Relaxed structures: In2AlGaS4

The Ga and Al atoms of In2AlGaS4 were arranged in different patterns on the sites that they share. All patterns used one cell of 24 atoms with 6 of these sites, and the atoms and the lattice relaxed.

In2AlGaS4 (C2), C2 order with 100% unlike pairs, relaxed in r2SCAN (VASP):
{"group": "C2", "cell": {"a": 9.923, "b": 8.266, "c": 5.919, "beta": 125.46}, "sites": [["Al", "2a", 0, 0.0106, 0], ["Ga", "2b", 0, 0.9884, 0.5], ["In", "2a", 0, 0.5738, 0], ["In", "2b", 0, 0.4267, 0.5], ["S", "4c", 0.149, 0.1498, 0.8877], ["S", "4c", 0.1496, 0.8505, 0.3814]]}

In2AlGaS4 (C2), C2 order with 100% unlike pairs, relaxed in PBEsol (GPAW):
{"group": "C2", "cell": {"a": 9.806, "b": 7.96, "c": 5.942, "beta": 127.11}, "sites": [["Al", "2a", 0, 0.0105, 0], ["Ga", "2b", 0, 0.9886, 0.5], ["In", "2a", 0, 0.5595, 0], ["In", "2b", 0, 0.4409, 0.5], ["S", "4c", 0.1568, 0.1559, 0.9004], ["S", "4c", 0.1574, 0.8443, 0.3919]]}

In2AlGaS4 (P1), relaxed in r2SCAN (VASP):
24
Lattice="-0.1763 5.6076 5.8259 -0.0264 -5.9596 5.7321 8.7809 -0.1897 5.8117" pbc="T T T"
Al -0.042 -0.023 2.831
S 1.358 -1.807 2.886
S 1.49 1.629 2.906
Al 2.891 -0.155 2.96
S 4.41 -0.156 4.63
In 2.83 3.139 5.393
In 2.892 -3.507 6.182
S 1.301 -0.205 6.949
S 7.222 -0.219 6.97
Al 2.819 -0.209 8.618
S 4.214 -2.002 8.669
Ga -0.139 -0.33 8.739
S 4.344 1.455 8.694
Ga 5.778 -0.344 8.758
S 1.419 -0.32 10.404
S 7.335 -0.323 10.426
In 8.714 -2.807 11.152
In 5.681 2.979 11.174
In 5.76 -3.708 11.977
In 8.633 2.092 12.041
S 4.089 -0.398 12.733
Ga 5.648 -0.38 14.396
S 7.079 -2.184 14.46
S 7.21 1.283 14.49

In2AlGaS4 (P1), relaxed in PBEsol (GPAW):
24
Lattice="-0.1042 5.4197 5.6336 -0.027 -5.7329 5.5165 8.8482 -0.1139 5.6639" pbc="T T T"
Al -0.023 -0.012 2.733
S 1.392 -1.801 2.783
S 1.502 1.661 2.826
Al 2.919 -0.126 2.874
S 4.422 -0.108 4.577
In 2.894 2.965 5.304
In 2.919 -3.269 5.891
S 1.379 -0.175 6.632
S 7.324 -0.156 6.693
Al 2.883 -0.165 8.331
S 4.29 -1.963 8.373
Ga -0.088 -0.295 8.428
S 4.394 1.528 8.426
Ga 5.853 -0.276 8.484
S 1.472 -0.27 10.123
S 7.408 -0.228 10.184
In 8.801 -2.7 10.896
In 5.789 2.848 10.904
In 5.836 -3.431 11.504
In 8.759 2.196 11.605
S 4.202 -0.339 12.236
Ga 5.759 -0.298 13.932
S 7.208 -2.111 13.984
S 7.31 1.402 14.044

In2AlGaS4 (C2), C2 order with 33% unlike pairs, relaxed in r2SCAN (VASP):
{"group": "C2", "cell": {"a": 19.38, "b": 8.273, "c": 8.09, "beta": 113.52}, "sites": [["Al", "2a", 0, 0.0942, 0], ["Al", "4c", 0.1651, 0.0727, 0.165], ["Ga", "2b", 0, 0.5715, 0.5], ["Ga", "4c", 0.1684, 0.5949, 0.6681], ["In", "2a", 0, 0.658, 0], ["In", "2b", 0, 0.0095, 0.5], ["In", "4c", 0.1661, 0.5091, 0.1653], ["In", "4c", 0.1672, 0.157, 0.6682], ["S", "4c", 0.0776, 0.935, 0.2261], ["S", "4c", 0.0792, 0.7334, 0.7288], ["S", "4c", 0.0874, 0.2322, 0.9391], ["S", "4c", 0.0892, 0.4332, 0.4393], ["S", "4c", 0.2422, 0.2325, 0.392], ["S", "4c", 0.2479, 0.4334, 0.8966]]}

In2AlGaS4 (C2), C2 order with 33% unlike pairs, relaxed in PBEsol (GPAW):
{"group": "C2", "cell": {"a": 19.449, "b": 7.955, "c": 7.817, "beta": 113.52}, "sites": [["Al", "2a", 0, 0.0943, 0], ["Al", "4c", 0.1651, 0.0724, 0.1649], ["Ga", "2b", 0, 0.5726, 0.5], ["Ga", "4c", 0.1683, 0.5946, 0.6689], ["In", "2a", 0, 0.6435, 0], ["In", "2b", 0, 0.0255, 0.5], ["In", "4c", 0.1661, 0.5235, 0.1654], ["In", "4c", 0.1673, 0.1418, 0.6694], ["S", "4c", 0.0788, 0.9291, 0.2348], ["S", "4c", 0.0805, 0.7408, 0.7387], ["S", "4c", 0.0862, 0.2381, 0.9304], ["S", "4c", 0.0879, 0.4265, 0.4302], ["S", "4c", 0.2432, 0.2384, 0.4005], ["S", "4c", 0.2496, 0.4267, 0.9066]]}
